Relaxed structures: TiTaC2

In TiTaC2, one Ti atom in 6 (site 2 of 2) was replaced by V or W. All runs used one cell of 24 atoms, in which the atoms and the lattice relaxed.

TiTaC2 (P2/m), relaxed in r2SCAN (VASP):
{"group": "P2/m", "cell": {"a": 5.39, "b": 3.118, "c": 7.634, "beta": 90.04}, "sites": [["C", "1a", 0, 0, 0], ["C", "1e", 0.5, 0.5, 0], ["C", "2m", 0.337, 0, 0.666], ["C", "2n", 0.1698, 0.5, 0.333], ["Ta", "1c", 0, 0, 0.5], ["Ta", "2n", 0.1701, 0.5, 0.8371], ["Ti", "1h", 0.5, 0.5, 0.5], ["Ti", "2m", 0.335, 0, 0.1706]]}

TiTaC2 (P2/m), relaxed in PBEsol (VASP):
{"group": "P2/m", "cell": {"a": 5.351, "b": 3.096, "c": 7.582, "beta": 90.01}, "sites": [["C", "1a", 0, 0, 0], ["C", "1e", 0.5, 0.5, 0], ["C", "2m", 0.3382, 0, 0.6655], ["C", "2n", 0.171, 0.5, 0.3325], ["Ta", "1c", 0, 0, 0.5], ["Ta", "2n", 0.1698, 0.5, 0.8361], ["Ti", "1h", 0.5, 0.5, 0.5], ["Ti", "2m", 0.3349, 0, 0.1697]]}

V substituting for Ti (site 2 of 2) in TiTaC2 (P2/m), 1 in 6, relaxed in r2SCAN (VASP):
{"group": "C2/m", "cell": {"a": 10.748, "b": 6.216, "c": 9.315, "beta": 125.22}, "sites": [["C", "4g", 0, 0.2494, 0], ["C", "4i", 0.0806, 0, 0.3342], ["C", "4i", 0.0815, 0.5, 0.333], ["C", "4i", 0.2497, 0, 0], ["C", "8j", 0.1627, 0.2478, 0.6643], ["Ta", "4f", 0.25, 0.25, 0.5], ["Ta", "4i", 0.168, 0.5, 0.1649], ["Ta", "4i", 0.1681, 0, 0.1655], ["Ti", "2d", 0, 0.5, 0.5], ["Ti", "8j", 0.0818, 0.2494, 0.8283], ["V", "2c", 0, 0, 0.5]]}

V substituting for Ti (site 2 of 2) in TiTaC2 (P2/m), 1 in 6, relaxed in PBEsol (VASP):
{"group": "C2/m", "cell": {"a": 10.671, "b": 6.175, "c": 9.25, "beta": 125.2}, "sites": [["C", "4g", 0, 0.2506, 0], ["C", "4i", 0.2458, 0, 0.6661], ["C", "4i", 0.2482, 0.5, 0.6676], ["C", "4i", 0.2497, 0.5, 0.9999], ["C", "8j", 0.002, 0.2476, 0.6637], ["Ta", "4f", 0.25, 0.25, 0.5], ["Ta", "4i", 0.0018, 0.5, 0.8333], ["Ta", "4i", 0.0025, 0, 0.8344], ["Ti", "2d", 0, 0.5, 0.5], ["Ti", "8j", 0.2471, 0.2496, 0.8293], ["V", "2c", 0, 0, 0.5]]}

W substituting for Ti (site 2 of 2) in TiTaC2 (P2/m), 1 in 6, relaxed in r2SCAN (VASP):
{"group": "C2/m", "cell": {"a": 10.78, "b": 6.237, "c": 9.342, "beta": 125.23}, "sites": [["C", "4g", 0, 0.2499, 0], ["C", "4i", 0.081, 0, 0.3323], ["C", "4i", 0.0816, 0.5, 0.3331], ["C", "4i", 0.2497, 0, 0.9996], ["C", "8j", 0.1639, 0.2502, 0.6657], ["Ta", "4f", 0.25, 0.25, 0.5], ["Ta", "4i", 0.1665, 0.5, 0.1631], ["Ta", "4i", 0.1684, 0, 0.1658], ["Ti", "2d", 0, 0.5, 0.5], ["Ti", "8j", 0.0823, 0.2505, 0.83], ["W", "2c", 0, 0, 0.5]]}

W substituting for Ti (site 2 of 2) in TiTaC2 (P2/m), 1 in 6, relaxed in PBEsol (VASP):
{"group": "C2/m", "cell": {"a": 10.709, "b": 6.196, "c": 9.28, "beta": 125.22}, "sites": [["C", "4g", 0, 0.2501, 0], ["C", "4i", 0.2482, 0.5, 0.6674], ["C", "4i", 0.2485, 0, 0.6682], ["C", "4i", 0.2499, 0, 0.9996], ["C", "8j", 0.0021, 0.2504, 0.6654], ["Ta", "4f", 0.25, 0.25, 0.5], ["Ta", "4i", 0.0022, 0.5, 0.8339], ["Ta", "4i", 0.0027, 0, 0.8361], ["Ti", "2d", 0, 0.5, 0.5], ["Ti", "8j", 0.2482, 0.2505, 0.831], ["W", "2c", 0, 0, 0.5]]}
